Relaxed structures: RbK2Cu3As2

One point defect at a time was put into RbK2Cu3As2: K vacancy; As vacancy; Rb vacancy. The perfect cell has 32 atoms. Its lattice was held, and the atoms relaxed.

RbK2Cu3As2 (R-3m), relaxed in r2SCAN:
{"group": "R-3m", "cell": {"a": 5.788, "c": 20.709}, "sites": [["As", "6c", 0, 0, 0.2456], ["Cu", "9d", 0, 0.5, 0.5], ["K", "6c", 0, 0, 0.4109], ["Rb", "3a", 0, 0, 0]]}

RbK2Cu3As2 (R-3m), relaxed in r2SCAN+rVV10:
{"group": "R-3m", "cell": {"a": 5.726, "c": 20.594}, "sites": [["As", "6c", 0, 0, 0.2467], ["Cu", "9d", 0, 0.5, 0.5], ["K", "6c", 0, 0, 0.4108], ["Rb", "3a", 0, 0, 0]]}

A neutral K vacancy in RbK2Cu3As2 (R-3m), 32-atom cell, relaxed in r2SCAN:
{"group": "R3m", "cell": {"a": 11.576, "c": 20.709}, "sites": [["As", "3a", 0, 0, 0.2258], ["As", "3a", 0, 0, 0.7537], ["As", "9b", 0.1686, 0.3371, 0.5802], ["As", "9b", 0.1758, 0.3515, 0.086], ["Cu", "9b", 0.0985, 0.197, 0.1682], ["Cu", "9b", 0.1642, 0.0821, 0.8339], ["Cu", "18c", 0.0038, 0.2505, 0.5003], ["K", "3a", 0, 0, 0.5841], ["K", "9b", 0.0003, 0.5002, 0.4107], ["K", "9b", 0.1678, 0.3355, 0.9216], ["Rb", "3a", 0, 0, 0.0028], ["Rb", "9b", 0.0213, 0.5107, 0.0061]]}

A neutral K vacancy in RbK2Cu3As2 (R-3m), 32-atom cell, relaxed in PBEsol:
{"group": "R3m", "cell": {"a": 11.431, "c": 20.561}, "sites": [["As", "3a", 0, 0, 0.2269], ["As", "3a", 0, 0, 0.7528], ["As", "9b", 0.1686, 0.3371, 0.5817], ["As", "9b", 0.1766, 0.3532, 0.0849], ["Cu", "9b", 0.0988, 0.1975, 0.168], ["Cu", "9b", 0.1645, 0.0823, 0.834], ["Cu", "18c", 0.0051, 0.2505, 0.5002], ["K", "3a", 0, 0, 0.5841], ["K", "9b", 0.1668, 0.3336, 0.7448], ["K", "9b", 0.1678, 0.3356, 0.9211], ["Rb", "3a", 0, 0, 0.0021], ["Rb", "9b", 0.0206, 0.5103, 0.006]]}

A neutral K vacancy in RbK2Cu3As2 (R-3m), 32-atom cell, relaxed in r2SCAN+rVV10:
{"group": "R3m", "cell": {"a": 11.451, "c": 20.594}, "sites": [["As", "3a", 0, 0, 0.2528], ["As", "3a", 0, 0, 0.7265], ["As", "9b", 0.1687, 0.3373, 0.0817], ["As", "9b", 0.1767, 0.3535, 0.585], ["Cu", "9b", 0.0991, 0.1982, 0.6682], ["Cu", "9b", 0.1643, 0.0822, 0.334], ["Cu", "18c", 0.0052, 0.2504, 0.0001], ["K", "3a", 0, 0, 0.0846], ["K", "9b", 0.167, 0.334, 0.2446], ["K", "9b", 0.168, 0.336, 0.4219], ["Rb", "3a", 0, 0, 0.5032], ["Rb", "9b", 0.0186, 0.5093, 0.5049]]}

A neutral As vacancy in RbK2Cu3As2 (R-3m), 32-atom cell, spin-polarized, relaxed in r2SCAN:
{"group": "R3m", "cell": {"a": 11.576, "c": 20.709}, "sites": [["As", "3a", 0, 0, 0.7557], ["As", "9b", 0.1687, 0.3374, 0.5822], ["As", "9b", 0.169, 0.3381, 0.092], ["Cu", "9b", 0.0686, 0.1372, 0.1508], ["Cu", "9b", 0.1653, 0.0827, 0.8355], ["Cu", "18c", 0.0051, 0.2499, 0.502], ["K", "3a", 0, 0, 0.4141], ["K", "3a", 0, 0, 0.5895], ["K", "9b", 0.1676, 0.3351, 0.744], ["K", "9b", 0.1765, 0.353, 0.9195], ["Rb", "3a", 0, 0, 0.9921], ["Rb", "9b", 0.172, 0.344, 0.3391]]}

A neutral As vacancy in RbK2Cu3As2 (R-3m), 32-atom cell, spin-polarized, relaxed in PBEsol:
{"group": "R3m", "cell": {"a": 11.431, "c": 20.561}, "sites": [["As", "3a", 0, 0, 0.7543], ["As", "9b", 0.1685, 0.337, 0.583], ["As", "9b", 0.1687, 0.3374, 0.0901], ["Cu", "9b", 0.0696, 0.1393, 0.1526], ["Cu", "9b", 0.165, 0.0825, 0.8354], ["Cu", "18c", 0.0041, 0.2497, 0.5018], ["K", "3a", 0, 0, 0.4138], ["K", "3a", 0, 0, 0.5886], ["K", "9b", 0.1674, 0.3348, 0.7446], ["K", "9b", 0.1758, 0.3517, 0.9193], ["Rb", "3a", 0, 0, 0.9931], ["Rb", "9b", 0.1726, 0.3453, 0.3391]]}

A neutral As vacancy in RbK2Cu3As2 (R-3m), 32-atom cell, spin-polarized, relaxed in r2SCAN+rVV10:
{"group": "R3m", "cell": {"a": 11.451, "c": 20.594}, "sites": [["As", "3a", 0, 0, 0.7545], ["As", "9b", 0.1685, 0.3371, 0.583], ["As", "9b", 0.1687, 0.3374, 0.0905], ["Cu", "9b", 0.0693, 0.1386, 0.1527], ["Cu", "9b", 0.1652, 0.0826, 0.8354], ["Cu", "18c", 0.0045, 0.2499, 0.5018], ["K", "3a", 0, 0, 0.4129], ["K", "3a", 0, 0, 0.5893], ["K", "9b", 0.1674, 0.3347, 0.7441], ["K", "9b", 0.1763, 0.3526, 0.92], ["Rb", "3a", 0, 0, 0.9932], ["Rb", "9b", 0.172, 0.344, 0.3385]]}

A neutral Rb vacancy in RbK2Cu3As2 (R-3m), 32-atom cell, relaxed in r2SCAN:
{"group": "R-3m", "cell": {"a": 11.576, "c": 20.709}, "sites": [["As", "6c", 0, 0, 0.2397], ["As", "18h", 0.0079, 0.5039, 0.2461], ["Cu", "18g", 0, 0.2495, 0.5], ["Cu", "18h", 0.0921, 0.1843, 0.1712], ["K", "6c", 0, 0, 0.4084], ["K", "18h", 0.0236, 0.5118, 0.5925], ["Rb", "9e", 0, 0.5, 0]]}

A neutral Rb vacancy in RbK2Cu3As2 (R-3m), 32-atom cell, relaxed in PBEsol:
{"group": "R-3m", "cell": {"a": 11.431, "c": 20.561}, "sites": [["As", "6c", 0, 0, 0.2434], ["As", "18h", 0.006, 0.503, 0.2468], ["Cu", "18g", 0, 0.2501, 0.5], ["Cu", "18h", 0.0898, 0.1797, 0.1707], ["K", "6c", 0, 0, 0.41], ["K", "18h", 0.0223, 0.5112, 0.5925], ["Rb", "9e", 0, 0.5, 0]]}

A neutral Rb vacancy in RbK2Cu3As2 (R-3m), 32-atom cell, relaxed in r2SCAN+rVV10:
{"group": "R-3m", "cell": {"a": 11.451, "c": 20.594}, "sites": [["As", "6c", 0, 0, 0.2439], ["As", "18h", 0.0057, 0.5029, 0.2467], ["Cu", "18g", 0, 0.2504, 0.5], ["Cu", "18h", 0.0893, 0.1787, 0.1704], ["K", "6c", 0, 0, 0.4094], ["K", "18h", 0.021, 0.5105, 0.5931], ["Rb", "9e", 0, 0.5, 0]]}
